Relaxed structures: BiSeCl

In BiSeCl, every Bi atom was replaced by P, As or Sb. Each began in the structure of BiSeCl, and the atoms and the lattice relaxed within its symmetry.

BiSeCl (R3m), relaxed in rev-vdW-DF2 (VASP):
{"group": "R3m", "cell": {"a": 4.106, "c": 18.597}, "sites": [["Bi", "3a", 0, 0, 0.0006], ["Cl", "3a", 0, 0, 0.2397], ["Se", "3a", 0, 0, 0.7524]]}

BiSeCl (R3m), relaxed in PBEsol+D3(BJ) (GPAW):
{"group": "R3m", "cell": {"a": 4.027, "c": 17.74}, "sites": [["Bi", "3a", 0, 0, 0.9996], ["Cl", "3a", 0, 0, 0.7637], ["Se", "3a", 0, 0, 0.2441]]}

BiSeCl (R3m), relaxed in r2SCAN+D3(BJ) (VASP):
{"group": "R3m", "cell": {"a": 4.098, "c": 18.581}, "sites": [["Bi", "3a", 0, 0, 0.0008], ["Cl", "3a", 0, 0, 0.2408], ["Se", "3a", 0, 0, 0.7511]]}

BiSeCl (R3m), relaxed in vdW-DF (SIESTA):
{"group": "R3m", "cell": {"a": 4.252, "c": 19.595}, "sites": [["Bi", "3a", 0, 0, 0.9993], ["Cl", "3a", 0, 0, 0.7568], ["Se", "3a", 0, 0, 0.2512]]}

PSeCl (R3m), unstable to distortion according to a learned potential, relaxed in r2SCAN+D3(BJ) (VASP):
{"group": "R3m", "cell": {"a": 3.563, "c": 18.111}, "sites": [["Cl", "3a", 0, 0, 0.7546], ["P", "3a", 0, 0, 0.9979], ["Se", "3a", 0, 0, 0.2547]]}

PSeCl (R3m), unstable to distortion according to a learned potential, relaxed in vdW-DF (SIESTA):
{"group": "R3m", "cell": {"a": 3.722, "c": 19.115}, "sites": [["Cl", "3a", 0, 0, 0.7523], ["P", "3a", 0, 0, 0.9984], ["Se", "3a", 0, 0, 0.2565]]}

AsSeCl (R3m), relaxed in PBEsol+D3(BJ) (GPAW):
{"group": "R3m", "cell": {"a": 3.642, "c": 17.594}, "sites": [["As", "3a", 0, 0, 0.0011], ["Cl", "3a", 0, 0, 0.2404], ["Se", "3a", 0, 0, 0.7512]]}

AsSeCl (R3m), relaxed in r2SCAN+D3(BJ) (VASP):
{"group": "R3m", "cell": {"a": 3.697, "c": 18.332}, "sites": [["As", "3a", 0, 0, 0.0017], ["Cl", "3a", 0, 0, 0.2436], ["Se", "3a", 0, 0, 0.7474]]}

AsSeCl (R3m), relaxed in vdW-DF (SIESTA):
{"group": "R3m", "cell": {"a": 3.878, "c": 19.296}, "sites": [["As", "3a", 0, 0, 0.9985], ["Cl", "3a", 0, 0, 0.7544], ["Se", "3a", 0, 0, 0.2544]]}

SbSeCl (R3m), relaxed in rev-vdW-DF2 (VASP):
{"group": "R3m", "cell": {"a": 3.991, "c": 18.557}, "sites": [["Cl", "3a", 0, 0, 0.2399], ["Sb", "3a", 0, 0, 0.0007], ["Se", "3a", 0, 0, 0.7521]]}

SbSeCl (R3m), relaxed in r2SCAN+D3(BJ) (VASP):
{"group": "R3m", "cell": {"a": 3.975, "c": 18.59}, "sites": [["Cl", "3a", 0, 0, 0.2412], ["Sb", "3a", 0, 0, 0.0009], ["Se", "3a", 0, 0, 0.7506]]}

SbSeCl (R3m), relaxed in vdW-DF (SIESTA):
{"group": "R3m", "cell": {"a": 4.146, "c": 19.583}, "sites": [["Cl", "3a", 0, 0, 0.7565], ["Sb", "3a", 0, 0, 0.9992], ["Se", "3a", 0, 0, 0.2516]]}
